Relaxed structures: CoPtNi3Al3

One point defect at a time was put into CoPtNi3Al3: Al vacancy (site 1 of 3); Ni vacancy (site 1 of 3); C interstitial. The perfect cell has 24 atoms. Its lattice was held, and the atoms relaxed.

CoPtNi3Al3 (Pm), relaxed in r2SCAN:
{"group": "Pm", "cell": {"a": 6.266, "b": 2.774, "c": 6.273, "beta": 118.95}, "sites": [["Al", "1b", 0.1443, 0.5, 0.3659], ["Al", "1b", 0.6067, 0.5, 0.8821], ["Al", "1b", 0.8742, 0.5, 0.6283], ["Co", "1a", 0.5258, 0, 0.5263], ["Ni", "1a", 0.2228, 0, 0.7177], ["Ni", "1a", 0.7836, 0, 0.2769], ["Ni", "1a", 0.9671, 0, 0.9799], ["Pt", "1b", 0.3755, 0.5, 0.1229]]}

A neutral Al vacancy (site 1 of 3) in CoPtNi3Al3 (Pm), 24-atom cell, relaxed in r2SCAN:
23
Lattice="-3.1815 0 -5.3988 3.1874 0 -5.4026 0 -8.3228 0" pbc="T T T"
Ni -0.221 -8.262 -8.112
Ni -0.221 -5.61 -8.112
Ni -0.188 -2.774 -8.144
Pt 1.576 -6.936 -6.75
Pt 1.592 -4.194 -6.764
Pt 1.592 -1.355 -6.764
Al -1.582 -4.184 -6.729
Al -1.582 -1.365 -6.729
Co -0.196 -8.26 -5.421
Ni -2.965 -8.249 -5.394
Ni -2.965 -5.623 -5.394
Co -0.196 -5.611 -5.421
Co -0.162 -2.774 -5.395
Ni -3.014 -2.774 -5.344
Al 1.568 -6.936 -4.202
Al 1.557 -4.198 -4.213
Al 1.557 -1.35 -4.213
Al -1.56 -6.936 -3.903
Al -1.558 -4.191 -3.911
Al -1.558 -1.357 -3.911
Ni 0.226 -8.257 -2.67
Ni 0.226 -5.614 -2.67
Ni 0.187 -2.774 -2.72

A neutral Al vacancy (site 1 of 3) in CoPtNi3Al3 (Pm), 24-atom cell, relaxed in PBEsol:
23
Lattice="-3.1774 0 -5.3965 3.1821 0 -5.3995 0 -8.2991 0" pbc="T T T"
Ni -0.221 -8.231 -8.101
Ni -0.221 -5.6 -8.101
Ni -0.185 -2.766 -8.14
Pt 1.585 -4.183 -6.761
Pt 1.585 -1.35 -6.761
Pt 1.574 -6.916 -6.749
Al -1.578 -4.175 -6.726
Al -1.578 -1.358 -6.726
Ni -2.964 -8.222 -5.399
Co -0.193 -8.232 -5.422
Ni -2.964 -5.61 -5.399
Co -0.193 -5.6 -5.422
Co -0.157 -2.766 -5.391
Ni -3.016 -2.766 -5.347
Al 1.568 -6.916 -4.201
Al 1.557 -4.188 -4.213
Al 1.557 -1.345 -4.213
Al -1.562 -6.916 -3.901
Al -1.559 -4.18 -3.905
Al -1.559 -1.352 -3.905
Ni 0.225 -8.229 -2.663
Ni 0.225 -5.603 -2.663
Ni 0.184 -2.766 -2.715

A neutral Ni vacancy (site 1 of 3) in CoPtNi3Al3 (Pm), 24-atom cell, relaxed in r2SCAN:
23
Lattice="-3.1815 0 -5.3988 3.1874 0 -5.4026 0 -8.3228 0" pbc="T T T"
Ni -0.175 -5.633 -8.111
Ni -0.175 -2.69 -8.111
Ni -0.181 0 -8.033
Al -1.527 -4.161 -6.752
Pt 1.55 -4.161 -6.753
Al -1.775 -6.987 -6.68
Pt 1.719 -6.956 -6.72
Pt 1.719 -1.367 -6.72
Al -1.775 -1.336 -6.68
Co -0.181 -5.644 -5.424
Co -0.181 -2.679 -5.424
Co -0.151 0 -5.444
Ni -2.998 -5.457 -5.314
Ni -2.998 -2.866 -5.314
Al 1.644 -6.938 -4.225
Al 1.55 -4.161 -4.204
Al 1.644 -1.385 -4.225
Al -1.61 -6.965 -3.927
Al -1.529 -4.161 -3.902
Al -1.61 -1.358 -3.927
Ni 0.202 0 -2.877
Ni 0.187 -5.527 -2.755
Ni 0.187 -2.795 -2.755

A neutral Ni vacancy (site 1 of 3) in CoPtNi3Al3 (Pm), 24-atom cell, relaxed in PBEsol:
23
Lattice="-3.1774 0 -5.3965 3.1821 0 -5.3995 0 -8.2991 0" pbc="T T T"
Ni -0.174 -5.622 -8.103
Ni -0.174 -2.677 -8.103
Ni -0.18 0 -8.022
Pt 1.541 -4.15 -6.751
Al -1.781 -6.97 -6.672
Pt 1.713 -6.935 -6.722
Al -1.52 -4.15 -6.748
Pt 1.713 -1.364 -6.722
Al -1.781 -1.329 -6.672
Co -0.175 -5.633 -5.421
Co -0.175 -2.666 -5.421
Co -0.144 0 -5.442
Ni -3 -5.437 -5.314
Ni -3 -2.862 -5.314
Al 1.651 -6.922 -4.228
Al 1.548 -4.15 -4.204
Al 1.651 -1.377 -4.228
Al -1.612 -6.945 -3.923
Al -1.53 -4.15 -3.896
Al -1.612 -1.354 -3.923
Ni 0.201 0 -2.881
Ni 0.187 -5.511 -2.753
Ni 0.187 -2.789 -2.753

A neutral C interstitial in CoPtNi3Al3 (Pm), 24-atom cell, relaxed in r2SCAN:
25
Lattice="-3.1815 0 -5.3988 3.1874 0 -5.4026 0 -8.3228 0" pbc="T T T"
Ni -0.126 -5.549 -8.078
Ni -0.141 -2.769 -8.046
Ni -0.141 -0.006 -8.046
Pt 1.738 -6.905 -6.767
Pt 1.738 -4.192 -6.767
Pt 1.971 -1.387 -6.756
Al -1.639 -6.919 -6.727
Al -1.639 -4.178 -6.727
Al -1.904 -1.387 -6.731
C 0.041 -1.387 -6.741
Co -0.104 -5.549 -5.454
Co -0.135 -2.729 -5.48
Co -0.135 -0.046 -5.48
Ni -2.921 -8.254 -5.16
Ni -2.931 -5.549 -5.244
Ni -2.921 -2.843 -5.16
Al 1.645 -6.908 -4.242
Al 1.645 -4.189 -4.242
Al 1.669 -1.387 -4.193
Al -1.478 -6.904 -3.895
Al -1.478 -4.193 -3.895
Al -1.468 -1.387 -3.912
Ni 0.274 -8.245 -2.904
Ni 0.274 -2.852 -2.904
Ni 0.278 -5.549 -2.824

A neutral C interstitial in CoPtNi3Al3 (Pm), 24-atom cell, relaxed in PBEsol:
25
Lattice="-3.1774 0 -5.3965 3.1821 0 -5.3995 0 -8.2991 0" pbc="T T T"
Ni -0.122 -5.533 -8.076
Ni -0.134 -2.754 -8.045
Ni -0.134 -0.013 -8.045
Pt 1.725 -6.884 -6.763
Pt 1.725 -4.181 -6.763
Pt 1.969 -1.383 -6.753
Al -1.627 -6.9 -6.726
Al -1.627 -4.165 -6.726
Al -1.903 -1.383 -6.728
C 0.042 -1.383 -6.732
Co -0.128 -2.723 -5.474
Co -0.128 -0.043 -5.474
Co -0.1 -5.533 -5.447
Ni -2.932 -5.533 -5.251
Ni -2.923 -8.224 -5.164
Ni -2.923 -2.841 -5.164
Al 1.644 -6.888 -4.239
Al 1.644 -4.178 -4.239
Al 1.665 -1.383 -4.193
Al -1.481 -6.884 -3.891
Al -1.481 -4.181 -3.891
Al -1.472 -1.383 -3.91
Ni 0.27 -8.217 -2.899
Ni 0.27 -2.849 -2.899
Ni 0.273 -5.533 -2.815
